Relaxed structures: GeSb4Te7

In GeSb4Te7, one Ge atom in 4 was replaced by Co or Ni. All runs used one cell of 48 atoms, in which the atoms and the lattice relaxed.

Co substituting for Ge in GeSb4Te7 (P-3m1), 1 in 4, spin-polarized, relaxed in r2SCAN+rVV10:
{"group": "P-3m1", "cell": {"a": 8.5, "c": 23.917}, "sites": [["Co", "1a", 0, 0, 0], ["Ge", "3e", 0, 0.5, 0], ["Sb", "2d", "1/3", "2/3", 0.1485], ["Sb", "2d", "1/3", "2/3", 0.4165], ["Sb", "6i", 0.1657, 0.3313, 0.8491], ["Sb", "6i", 0.1667, 0.3335, 0.5833], ["Te", "1b", 0, 0, 0.5], ["Te", "2c", 0, 0, 0.2235], ["Te", "2d", "1/3", "2/3", 0.6552], ["Te", "2d", "1/3", "2/3", 0.9307], ["Te", "3f", 0, 0.5, 0.5], ["Te", "6i", 0.0031, 0.5015, 0.2212], ["Te", "6i", 0.1589, 0.3179, 0.0649], ["Te", "6i", 0.1667, 0.3334, 0.3449]]}

Co substituting for Ge in GeSb4Te7 (P-3m1), 1 in 4, spin-polarized, relaxed in rVV10:
{"group": "P-3m1", "cell": {"a": 8.716, "c": 23.817}, "sites": [["Co", "1a", 0, 0, 0], ["Ge", "3e", 0, 0.5, 0], ["Sb", "2d", "1/3", "2/3", 0.1524], ["Sb", "2d", "1/3", "2/3", 0.4148], ["Sb", "6i", 0.1654, 0.3309, 0.8454], ["Sb", "6i", 0.1668, 0.3336, 0.5851], ["Te", "1b", 0, 0, 0.5], ["Te", "2c", 0, 0, 0.2283], ["Te", "2d", "1/3", "2/3", 0.6584], ["Te", "2d", "1/3", "2/3", 0.9288], ["Te", "3f", 0, 0.5, 0.5], ["Te", "6i", 0.0041, 0.502, 0.226], ["Te", "6i", 0.1563, 0.3127, 0.0658], ["Te", "6i", 0.1669, 0.3337, 0.342]]}

Ni substituting for Ge in GeSb4Te7 (P-3m1), 1 in 4, spin-polarized, relaxed in r2SCAN+rVV10:
{"group": "P-3m1", "cell": {"a": 8.51, "c": 24.047}, "sites": [["Ge", "3e", 0, 0.5, 0], ["Ni", "1a", 0, 0, 0], ["Sb", "2d", "1/3", "2/3", 0.1502], ["Sb", "2d", "1/3", "2/3", 0.4175], ["Sb", "6i", 0.1652, 0.3304, 0.8499], ["Sb", "6i", 0.1666, 0.3332, 0.5826], ["Te", "1b", 0, 0, 0.5], ["Te", "2c", 0, 0, 0.2224], ["Te", "2d", "1/3", "2/3", 0.6538], ["Te", "2d", "1/3", "2/3", 0.9309], ["Te", "3f", 0, 0.5, 0.5], ["Te", "6i", 0.0034, 0.5017, 0.2204], ["Te", "6i", 0.1581, 0.3161, 0.0648], ["Te", "6i", 0.1668, 0.3337, 0.3462]]}

Ni substituting for Ge in GeSb4Te7 (P-3m1), 1 in 4, spin-polarized, relaxed in rVV10:
{"group": "P-3m1", "cell": {"a": 8.725, "c": 23.85}, "sites": [["Ge", "3e", 0, 0.5, 0], ["Ni", "1a", 0, 0, 0], ["Sb", "2d", "1/3", "2/3", 0.1537], ["Sb", "2d", "1/3", "2/3", 0.4153], ["Sb", "6i", 0.1651, 0.3302, 0.8458], ["Sb", "6i", 0.1667, 0.3333, 0.5849], ["Te", "1b", 0, 0, 0.5], ["Te", "2c", 0, 0, 0.228], ["Te", "2d", "1/3", "2/3", 0.6577], ["Te", "2d", "1/3", "2/3", 0.9288], ["Te", "3f", 0, 0.5, 0.5], ["Te", "6i", 0.004, 0.502, 0.2257], ["Te", "6i", 0.156, 0.3119, 0.066], ["Te", "6i", 0.167, 0.3339, 0.3425]]}
